Relaxed structures: Sc2Nb2AuCu

Biaxial strain was applied to Sc2Nb2AuCu in the (001) plane. Positive strain is tensile. Indices refer to the conventional cell of the ordered crystal (Cm). The atoms and the rest of the lattice relaxed, so that the only stress is the imposed one.

Sc2Nb2AuCu (Cm), -1.5% biaxial strain in the (001) plane, relaxed in PBEsol (VASP):
{"group": "Cm", "cell": {"a": 10.966, "b": 2.963, "c": 6.635, "beta": 102.78}, "sites": [["Au", "2a", 0.4693, 0.5, 0.4457], ["Cu", "2a", 0.0276, 0, 0.056], ["Nb", "2a", 0.3258, 0, 0.1098], ["Nb", "2a", 0.3623, 0, 0.7324], ["Sc", "2a", 0.1372, 0.5, 0.7997], ["Sc", "2a", 0.1778, 0.5, 0.3563]]}

Sc2Nb2AuCu (Cm), -0.75% biaxial strain in the (001) plane, relaxed in PBEsol (VASP):
{"group": "Cm", "cell": {"a": 11.05, "b": 2.986, "c": 6.582, "beta": 103.06}, "sites": [["Au", "2a", 0.4708, 0.5, 0.4475], ["Cu", "2a", 0.0257, 0, 0.0546], ["Nb", "2a", 0.327, 0, 0.1118], ["Nb", "2a", 0.3608, 0, 0.7287], ["Sc", "2a", 0.138, 0.5, 0.8023], ["Sc", "2a", 0.1778, 0.5, 0.355]]}

Sc2Nb2AuCu (Cm), +0.75% biaxial strain in the (001) plane, relaxed in PBEsol (VASP):
{"group": "Cm", "cell": {"a": 11.217, "b": 3.031, "c": 6.472, "beta": 103.6}, "sites": [["Au", "2a", 0.4743, 0.5, 0.4523], ["Cu", "2a", 0.0214, 0, 0.0504], ["Nb", "2a", 0.3298, 0, 0.1171], ["Nb", "2a", 0.3574, 0, 0.7207], ["Sc", "2a", 0.14, 0.5, 0.8077], ["Sc", "2a", 0.1771, 0.5, 0.3517]]}

Sc2Nb2AuCu (Cm), +1.5% biaxial strain in the (001) plane, relaxed in PBEsol (VASP):
{"group": "Cm", "cell": {"a": 11.3, "b": 3.053, "c": 6.417, "beta": 103.85}, "sites": [["Au", "2a", 0.4761, 0.5, 0.4552], ["Cu", "2a", 0.0191, 0, 0.0477], ["Nb", "2a", 0.3313, 0, 0.1202], ["Nb", "2a", 0.3557, 0, 0.7166], ["Sc", "2a", 0.1412, 0.5, 0.8104], ["Sc", "2a", 0.1766, 0.5, 0.3498]]}

Sc2Nb2AuCu (Cm), +1.5% biaxial strain in the (001) plane, other dimensions held, relaxed in PBEsol (VASP):
{"group": "Cm", "cell": {"a": 11.3, "b": 3.053, "c": 6.533, "beta": 103.53}, "sites": [["Au", "2a", 0.4734, 0.5, 0.452], ["Cu", "2a", 0.021, 0, 0.0504], ["Nb", "2a", 0.3305, 0, 0.1167], ["Nb", "2a", 0.3577, 0, 0.7212], ["Sc", "2a", 0.1407, 0.5, 0.8085], ["Sc", "2a", 0.1768, 0.5, 0.3512]]}
